Relaxed structures: Au8In2Sb

In Au8In2Sb, every In atom was replaced by Pb or Bi. Each began in the structure of Au8In2Sb, and the atoms and the lattice relaxed within its symmetry.

Au8In2Sb (C2/m), relaxed in r2SCAN (VASP) (doubtful):
{"group": "C2/m", "cell": {"a": 8.108, "b": 13.061, "c": 5.549, "beta": 131.35}, "sites": [["Au", "4g", 0, 0.2242, 0], ["Au", "4i", 0.0936, 0.5, 0.3611], ["Au", "8j", 0.2114, 0.1131, 0.8197], ["In", "4h", 0, 0.3046, 0.5], ["Sb", "2a", 0, 0, 0]]}

Au8Pb2Sb (C2/m), relaxed in PBEsol (VASP):
{"group": "C2/m", "cell": {"a": 7.701, "b": 13.528, "c": 5.732, "beta": 131.0}, "sites": [["Au", "4g", 0, 0.2228, 0], ["Au", "4i", 0.0914, 0.5, 0.3604], ["Au", "8j", 0.213, 0.1086, 0.8168], ["Pb", "4h", 0, 0.3025, 0.5], ["Sb", "2a", 0, 0, 0]]}

Au8Bi2Sb (C2/m), relaxed in PBEsol (VASP):
{"group": "C2/m", "cell": {"a": 7.694, "b": 13.562, "c": 5.717, "beta": 130.69}, "sites": [["Au", "4g", 0, 0.2231, 0], ["Au", "4i", 0.0876, 0.5, 0.3546], ["Au", "8j", 0.2107, 0.1088, 0.8139], ["Bi", "4h", 0, 0.3013, 0.5], ["Sb", "2a", 0, 0, 0]]}
